Crystal record: HfNb2CN2 (I4mm)

HfNb2CN2 was built from HfZr2CN2 (I4mm; itself made from ZrN by substitution) by replacing Zr by Nb.

The geometry is from PBE (VASP, 520 eV cutoff) under symmetry constraints. Values from the machine-learned potential MACE-MPA-0 follow a separate relaxation.

Computing times, on virtual CPUs of a shared server
Method | k-points | One run
PBE (VASP) | 12×12×12 | 3.1 min on 1 CPU
MACE-MPA-0 | n/a | under 1 s on 1 CPU
One run is the wall time to compute the 6-atom cell from scratch, at fixed geometry with those k-points, plus any analysis of its bands, orbitals and charges, which differs between methods.

The formation energy's elemental references include diamond-cubic C. The plasma energy is the unscreened one, from the bands' slopes on the Fermi surface, which was sampled on a fine grid of its own, and not on the k-mesh. It is not the plasmon's energy, which is shifted by transitions between bands. Among metals that have been measured, Drude fits to optical data mostly come within 10% of such values for simple and noble metals. They are up to about 40% lower for transition metals and their compounds, and lower still for strongly correlated ones. The mean over directions is a root mean square, and can be far from the value in any one direction: here the values in the basal plane and along c differ by a factor of up to 4.8. Spin-orbit coupling can matter with Hf: in tests on metals with 5d elements, it lowered the plasma energy by 5% typically and 17% at most. The product ρλ of resistivity and mean free path follows from the Fermi surface alone, which was sampled on a fine grid of its own, and not on the k-mesh. It assumes one mean free path λ for all electrons, and gives neither ρ nor λ by itself. The smaller it is, the less resistivity a thin film's or wire's surfaces add. As a guide to real films it is rough: among metals that have been measured, fits to resistivity against thickness match it for some, and are larger for most, at times tenfold. The mean over directions is a harmonic one, and can be far from the value in any one direction: here the values in the basal plane and along c differ more than tenfold. Spin-orbit coupling can matter with Hf: in tests on W and Pt, it raised ρλ by 10 to 25%.

The crystal is tetragonal (I4mm). Its primitive cell in POSCAR format:
HfNb2CN2
1.0
0 -3.1578 0
-3.1578 0 0
1.5789 -1.5789 -6.8218
C N Nb Hf
1 2 2 1
Direct
0.6644 0.3356 0.6712
0.998 0.002 0.0039
0.337 0.663 0.3261
0.8232 0.1768 0.3536
0.1741 0.8259 0.6518
0.5033 0.4967 0.9934

At 0 K, MACE-MPA-0 finds no imaginary vibration in a supercell of 24 atoms.

Property | PBE | MACE-MPA-0
Formation energy (eV/atom) | −1.151 | −1.172
Volume per atom (Å³) | 11.34 | 11.37
Drude plasma energy (mean over directions), in eV | 7.13 | n/a
Resistivity times mean free path, ρλ (mean over directions), in 10⁻¹⁶ Ω m² | 8.28 | n/a

It has no band gap in PBE, and the states at the Fermi level are mainly Nb d.